Relaxed structures: AuGaAl

Films of AuGaAl with (110) faces were cut to different thicknesses. Each has the bulk's composition, and bare surfaces. The in-plane lattice was held at the bulk's, and all atoms relaxed.

The (110) surface of AuGaAl (F-43m), 4.3 Å film, relaxed in PBE (GPAW):
6
Lattice="6.1159 0 0 0 4.3246 0 0 0 15.1587" pbc="T T F"
Ga 1.464 0 6.338
Au 3.112 2.162 6.475
Al 4.598 0 6.593
Al 1.54 2.162 8.565
Au 0.054 0 8.683
Ga 4.522 2.162 8.821

The (110) surface of AuGaAl (F-43m), 6.5 Å film, relaxed in PBE (GPAW):
9
Lattice="6.1159 0 0 0 4.3246 0 0 0 17.3174" pbc="T T F"
Ga 1.459 0 6.283
Al 4.571 0 6.533
Au 3.064 2.162 6.499
Au 0.078 0 8.659
Al 1.573 2.162 8.659
Ga 4.622 2.162 8.659
Al 4.571 0 10.784
Au 3.064 2.162 10.818
Ga 1.459 0 11.034

The (110) surface of AuGaAl (F-43m), 8.6 Å film, relaxed in PBE (GPAW):
12
Lattice="6.1159 0 0 0 4.3246 0 0 0 19.4761" pbc="T T F"
Ga 1.393 0 6.208
Au 3.053 2.162 6.446
Al 4.612 0 6.499
Al 1.57 2.162 8.589
Ga 4.612 2.162 8.628
Au 0.05 0 8.68
Ga 1.554 0 10.848
Au 3.108 2.162 10.796
Al 4.628 0 10.887
Au 6.111 0 13.03
Al 1.554 2.162 12.978
Ga 4.451 2.162 13.268

The (110) surface of AuGaAl (F-43m), 10.8 Å film, relaxed in PBE (GPAW):
15
Lattice="6.1159 0 0 0 4.3246 0 0 0 21.6348" pbc="T T F"
Ga 1.405 0 6.29
Au 3.025 2.162 6.522
Al 4.563 0 6.571
Al 1.535 2.162 8.647
Ga 4.647 2.162 8.629
Au 0.048 0 8.696
Ga 1.608 0 10.817
Al 4.593 0 10.817
Au 3.107 2.162 10.817
Au 0.048 0 12.938
Al 1.535 2.162 12.988
Ga 4.647 2.162 13.006
Al 4.563 0 15.064
Au 3.025 2.162 15.113
Ga 1.405 0 15.345
